Relaxed structures: Hf5CuSb3

In Hf5CuSb3, one Sb atom in 12 was replaced by Si or Bi. All runs used one cell of 36 atoms, in which the atoms and the lattice relaxed.

Hf5CuSb3 (P63/mcm), relaxed in r2SCAN:
{"group": "P6_3/mcm", "cell": {"a": 8.533, "c": 5.723}, "sites": [["Cu", "2b", 0, 0, 0], ["Hf", "4d", "1/3", "2/3", 0], ["Hf", "6g", 0, 0.2627, 0.25], ["Sb", "6g", 0, 0.3865, 0.75]]}

Hf5CuSb3 (P63/mcm), relaxed in PBEsol:
{"group": "P6_3/mcm", "cell": {"a": 8.465, "c": 5.685}, "sites": [["Cu", "2b", 0, 0, 0], ["Hf", "4d", "1/3", "2/3", 0], ["Hf", "6g", 0, 0.2639, 0.25], ["Sb", "6g", 0, 0.3861, 0.75]]}

Hf5CuSb3 (P63/mcm), relaxed in HSE06:
{"group": "P6_3/mcm", "cell": {"a": 8.533, "c": 5.729}, "sites": [["Cu", "2b", 0, 0, 0], ["Hf", "4d", "1/3", "2/3", 0], ["Hf", "6g", 0, 0.2648, 0.25], ["Sb", "6g", 0, 0.3857, 0.75]]}

Si substituting for Sb in Hf5CuSb3 (P63/mcm), 1 in 12, relaxed in r2SCAN:
{"group": "Amm2", "cell": {"a": 11.423, "b": 14.732, "c": 8.488}, "sites": [["Cu", "4c", 0.1262, 0, 0.9991], ["Cu", "4c", 0.3775, 0, 0.005], ["Hf", "2a", 0, 0, 0.2638], ["Hf", "2b", 0.5, 0, 0.2731], ["Hf", "4c", 0.2596, 0, 0.7363], ["Hf", "4d", 0, 0.1317, 0.8701], ["Hf", "4e", 0.5, 0.1248, 0.8524], ["Hf", "8f", 0.1253, 0.1662, 0.5016], ["Hf", "8f", 0.2494, 0.1313, 0.1326], ["Hf", "8f", 0.3766, 0.1631, 0.5009], ["Sb", "2a", 0, 0, 0.6173], ["Sb", "4c", 0.2503, 0, 0.3878], ["Sb", "4d", 0, 0.1932, 0.1948], ["Sb", "4e", 0.5, 0.1919, 0.1876], ["Sb", "8f", 0.2504, 0.1934, 0.8081], ["Si", "2b", 0.5, 0, 0.6068]]}

Si substituting for Sb in Hf5CuSb3 (P63/mcm), 1 in 12, relaxed in PBEsol:
{"group": "Amm2", "cell": {"a": 11.347, "b": 14.615, "c": 8.423}, "sites": [["Cu", "4c", 0.1262, 0, 0.9989], ["Cu", "4c", 0.3774, 0, 0.005], ["Hf", "2a", 0, 0, 0.2649], ["Hf", "2b", 0.5, 0, 0.2742], ["Hf", "4c", 0.2593, 0, 0.7353], ["Hf", "4d", 0, 0.1324, 0.8695], ["Hf", "4e", 0.5, 0.1257, 0.8525], ["Hf", "8f", 0.1253, 0.1662, 0.5015], ["Hf", "8f", 0.2495, 0.132, 0.1331], ["Hf", "8f", 0.3766, 0.1632, 0.5009], ["Sb", "2a", 0, 0, 0.6176], ["Sb", "4c", 0.2501, 0, 0.3872], ["Sb", "4d", 0, 0.193, 0.1945], ["Sb", "4e", 0.5, 0.1917, 0.1876], ["Sb", "8f", 0.2504, 0.1932, 0.8082], ["Si", "2b", 0.5, 0, 0.6076]]}

Si substituting for Sb in Hf5CuSb3 (P63/mcm), 1 in 12, relaxed in HSE06:
{"group": "Amm2", "cell": {"a": 11.437, "b": 14.73, "c": 8.49}, "sites": [["Cu", "4c", 0.126, 0, 0.9992], ["Cu", "4c", 0.3766, 0, 0.0051], ["Hf", "2a", 0, 0, 0.2662], ["Hf", "2b", 0.5, 0, 0.2742], ["Hf", "4c", 0.26, 0, 0.7344], ["Hf", "4d", 0, 0.133, 0.8692], ["Hf", "4e", 0.5, 0.1257, 0.8518], ["Hf", "8f", 0.1252, 0.1662, 0.5017], ["Hf", "8f", 0.2494, 0.1325, 0.1337], ["Hf", "8f", 0.3764, 0.1634, 0.5006], ["Sb", "2a", 0, 0, 0.6187], ["Sb", "4c", 0.2501, 0, 0.3868], ["Sb", "4d", 0, 0.1928, 0.1944], ["Sb", "4e", 0.5, 0.1916, 0.1873], ["Sb", "8f", 0.2503, 0.1929, 0.8084], ["Si", "2b", 0.5, 0, 0.6072]]}

Bi substituting for Sb in Hf5CuSb3 (P63/mcm), 1 in 12, relaxed in r2SCAN:
{"group": "Amm2", "cell": {"a": 11.463, "b": 14.797, "c": 8.553}, "sites": [["Bi", "2b", 0.5, 0, 0.6167], ["Cu", "4c", 0.1242, 0, 0.0008], ["Cu", "4c", 0.3739, 0, 0.9983], ["Hf", "2a", 0, 0, 0.2628], ["Hf", "2b", 0.5, 0, 0.2587], ["Hf", "4c", 0.2456, 0, 0.7381], ["Hf", "4d", 0, 0.1312, 0.868], ["Hf", "4e", 0.5, 0.1334, 0.874], ["Hf", "8f", 0.1249, 0.167, 0.4994], ["Hf", "8f", 0.2501, 0.1315, 0.1309], ["Hf", "8f", 0.3744, 0.1683, 0.4994], ["Sb", "2a", 0, 0, 0.6118], ["Sb", "4c", 0.2504, 0, 0.3863], ["Sb", "4d", 0, 0.1933, 0.1927], ["Sb", "4e", 0.5, 0.1937, 0.1952], ["Sb", "8f", 0.25, 0.193, 0.8061]]}

Bi substituting for Sb in Hf5CuSb3 (P63/mcm), 1 in 12, relaxed in PBEsol:
{"group": "Amm2", "cell": {"a": 11.389, "b": 14.679, "c": 8.484}, "sites": [["Bi", "2a", 0, 0, 0.6173], ["Cu", "4c", 0.1258, 0, 0.9981], ["Cu", "4c", 0.3761, 0, 0.0009], ["Hf", "2a", 0, 0, 0.2601], ["Hf", "2b", 0.5, 0, 0.2642], ["Hf", "4c", 0.2544, 0, 0.7369], ["Hf", "4d", 0, 0.1342, 0.8734], ["Hf", "4e", 0.5, 0.1319, 0.8672], ["Hf", "8f", 0.1256, 0.1683, 0.4994], ["Hf", "8f", 0.2499, 0.132, 0.1315], ["Hf", "8f", 0.3751, 0.167, 0.4994], ["Sb", "2b", 0.5, 0, 0.6123], ["Sb", "4c", 0.2496, 0, 0.3861], ["Sb", "4d", 0, 0.1935, 0.195], ["Sb", "4e", 0.5, 0.193, 0.1924], ["Sb", "8f", 0.25, 0.1929, 0.8063]]}

Bi substituting for Sb in Hf5CuSb3 (P63/mcm), 1 in 12, relaxed in HSE06:
{"group": "Amm2", "cell": {"a": 11.474, "b": 14.798, "c": 8.552}, "sites": [["Bi", "2b", 0.5, 0, 0.6178], ["Cu", "4c", 0.1245, 0, 0.0009], ["Cu", "4c", 0.3742, 0, 0.9983], ["Hf", "2a", 0, 0, 0.2647], ["Hf", "2b", 0.5, 0, 0.2612], ["Hf", "4c", 0.2455, 0, 0.7358], ["Hf", "4d", 0, 0.1321, 0.8668], ["Hf", "4e", 0.5, 0.1345, 0.8728], ["Hf", "8f", 0.1249, 0.167, 0.4993], ["Hf", "8f", 0.2502, 0.1325, 0.132], ["Hf", "8f", 0.3744, 0.1682, 0.4995], ["Sb", "2a", 0, 0, 0.6124], ["Sb", "4c", 0.2504, 0, 0.3855], ["Sb", "4d", 0, 0.1929, 0.1923], ["Sb", "4e", 0.5, 0.1933, 0.1947], ["Sb", "8f", 0.25, 0.1926, 0.8066]]}
